Monoclinic Hf2ZrTi3N6 from first principles

The starting structure is that of TiN (Fm-3m), with 1/3 of the Ti replaced by Hf and 1/6 of the Ti replaced by Zr in one ordered arrangement.

Method
PBEsol: plane-wave DFT (VASP), gave the structure
MACE-MPA-0: machine-learned potential, relaxed for itself

Computing times, on virtual CPUs of a shared server
Method | k-points | One run
PBEsol (VASP) | 11×6×11 | 5.4 min on 16 CPUs
MACE-MPA-0 | n/a | under 1 s on 1 CPU
One run is the wall time to compute the 12-atom cell from scratch, at fixed geometry with those k-points, plus any analysis of its bands, orbitals and charges, which differs between methods.

The density of states is a broadened average over interpolated bands, and can be 20% or more from the value at the Fermi level itself.

Structure
data_Hf2ZrTi3N6
_symmetry_space_group_name_H-M 'Cm'
_symmetry_Int_Tables_number 8
_cell_length_a 13.508
_cell_length_b 3.104
_cell_length_c 6.194
_cell_angle_alpha 90
_cell_angle_beta 103.25
_cell_angle_gamma 90
loop_
_atom_site_label
_atom_site_fract_x
_atom_site_fract_y
_atom_site_fract_z
N1 0.1686 0 0.5842
N2 0.1677 0 0.0839
N3 0.8305 0 0.9094
N4 0.8326 0 0.4222
N5 0.5009 0 0.2553
N6 0.4994 0 0.7447
Ti1 0.6698 0 0.3416
Ti2 0.6702 0 0.8283
Ti3 0.3247 0 0.6631
Zr1 0.0034 0 0.9989
Hf1 0.0039 0 0.5046
Hf2 0.3281 0 0.1638

Properties
Property | Method and value
Formation energy (eV/atom) | PBEsol gives −1.930, MACE-MPA-0 gives −1.759
Volume per atom (Å³) | PBEsol gives 10.53, MACE-MPA-0 gives 10.89
Bulk modulus (GPa) | MACE-MPA-0 gives 259
Density of states within 0.4 eV of E_F (states/eV per atom) | PBEsol gives 0.36

It has no band gap in PBEsol, and the states at the Fermi level are mainly Ti d.

Stability
At 0 K, MACE-MPA-0 finds no imaginary vibration in a supercell of 24 atoms.